Relaxed structures: HfZr3CN3

A uniaxial stress strained HfZr3CN3 along [1-100]. Positive strain is tensile. The atoms and the rest of the lattice relaxed, so that the only stress is the imposed one.

HfZr3CN3 (R3m), +0.5% uniaxial strain along [1-100], relaxed in r2SCAN (VASP):
{"group": "Cm", "cell": {"a": 5.662, "b": 3.25, "c": 10.799, "beta": 100.12}, "sites": [["C", "2a", 0.4997, 0, 0.4991], ["Hf", "2a", 0.3741, 0, 0.1228], ["N", "2a", 0.002, 0, 0.0062], ["N", "2a", 0.2465, 0.5, 0.2397], ["N", "2a", 0.2518, 0, 0.755], ["Zr", "2a", 0.1255, 0, 0.3758], ["Zr", "2a", 0.1259, 0.5, 0.8776], ["Zr", "2a", 0.3745, 0.5, 0.6238]]}

HfZr3CN3 (R3m), +0.5% uniaxial strain along [1-100], relaxed in PBEsol (VASP):
{"group": "Cm", "cell": {"a": 5.626, "b": 3.229, "c": 10.71, "beta": 100.15}, "sites": [["C", "2a", 0.0002, 0.5, 0.5008], ["Hf", "2a", 0.1258, 0.5, 0.877], ["N", "2a", 0.2484, 0.5, 0.2455], ["N", "2a", 0.253, 0, 0.7589], ["N", "2a", 0.4983, 0.5, 0.9948], ["Zr", "2a", 0.1252, 0, 0.3754], ["Zr", "2a", 0.3742, 0, 0.1225], ["Zr", "2a", 0.3749, 0.5, 0.625]]}

HfZr3CN3 (R3m), +1% uniaxial strain along [1-100], relaxed in r2SCAN (VASP):
{"group": "Cm", "cell": {"a": 5.691, "b": 3.246, "c": 10.787, "beta": 100.22}, "sites": [["C", "2a", 0.4998, 0, 0.4991], ["Hf", "2a", 0.374, 0, 0.1228], ["N", "2a", 0.0019, 0, 0.0061], ["N", "2a", 0.2464, 0.5, 0.2396], ["N", "2a", 0.2519, 0, 0.7551], ["Zr", "2a", 0.1257, 0, 0.3758], ["Zr", "2a", 0.1258, 0.5, 0.8776], ["Zr", "2a", 0.3745, 0.5, 0.6239]]}

HfZr3CN3 (R3m), +1% uniaxial strain along [1-100], relaxed in PBEsol (VASP):
{"group": "Cm", "cell": {"a": 5.654, "b": 3.225, "c": 10.698, "beta": 100.28}, "sites": [["C", "2a", 0.0002, 0.5, 0.5008], ["Hf", "2a", 0.1258, 0.5, 0.877], ["N", "2a", 0.2483, 0.5, 0.2454], ["N", "2a", 0.2531, 0, 0.7589], ["N", "2a", 0.4984, 0.5, 0.9949], ["Zr", "2a", 0.1252, 0, 0.3753], ["Zr", "2a", 0.3742, 0, 0.1226], ["Zr", "2a", 0.3747, 0.5, 0.6251]]}

HfZr3CN3 (R3m), +1.5% uniaxial strain along [1-100], relaxed in r2SCAN (VASP):
{"group": "Cm", "cell": {"a": 5.719, "b": 3.243, "c": 10.775, "beta": 100.33}, "sites": [["C", "2a", 0.4999, 0, 0.4991], ["Hf", "2a", 0.3739, 0, 0.1228], ["N", "2a", 0.0017, 0, 0.0061], ["N", "2a", 0.2464, 0.5, 0.2396], ["N", "2a", 0.252, 0, 0.7552], ["Zr", "2a", 0.1258, 0.5, 0.8775], ["Zr", "2a", 0.1259, 0, 0.3758], ["Zr", "2a", 0.3744, 0.5, 0.624]]}

HfZr3CN3 (R3m), +1.5% uniaxial strain along [1-100], relaxed in PBEsol (VASP):
{"group": "Cm", "cell": {"a": 5.682, "b": 3.222, "c": 10.686, "beta": 100.4}, "sites": [["C", "2a", 0.0002, 0.5, 0.5008], ["Hf", "2a", 0.1259, 0.5, 0.877], ["N", "2a", 0.2482, 0.5, 0.2454], ["N", "2a", 0.2532, 0, 0.759], ["N", "2a", 0.4985, 0.5, 0.9949], ["Zr", "2a", 0.1253, 0, 0.3752], ["Zr", "2a", 0.3742, 0, 0.1226], ["Zr", "2a", 0.3746, 0.5, 0.6251]]}

HfZr3CN3 (R3m), +1.5% uniaxial strain along [1-100], other dimensions held, relaxed in r2SCAN (VASP):
{"group": "Cm", "cell": {"a": 5.719, "b": 3.253, "c": 10.815, "beta": 100.15}, "sites": [["C", "2a", 0.4998, 0, 0.4991], ["Hf", "2a", 0.3739, 0, 0.1228], ["N", "2a", 0.0019, 0, 0.0062], ["N", "2a", 0.2463, 0.5, 0.2394], ["N", "2a", 0.252, 0, 0.7552], ["Zr", "2a", 0.1259, 0.5, 0.8775], ["Zr", "2a", 0.126, 0, 0.3759], ["Zr", "2a", 0.3742, 0.5, 0.6238]]}

HfZr3CN3 (R3m), +1.5% uniaxial strain along [1-100], other dimensions held, relaxed in PBEsol (VASP):
{"group": "Cm", "cell": {"a": 5.682, "b": 3.232, "c": 10.729, "beta": 100.17}, "sites": [["C", "2a", 0.0002, 0.5, 0.5008], ["Hf", "2a", 0.1259, 0.5, 0.877], ["N", "2a", 0.2482, 0.5, 0.2453], ["N", "2a", 0.2533, 0, 0.7591], ["N", "2a", 0.4984, 0.5, 0.9948], ["Zr", "2a", 0.1255, 0, 0.3754], ["Zr", "2a", 0.3742, 0, 0.1226], ["Zr", "2a", 0.3743, 0.5, 0.6249]]}
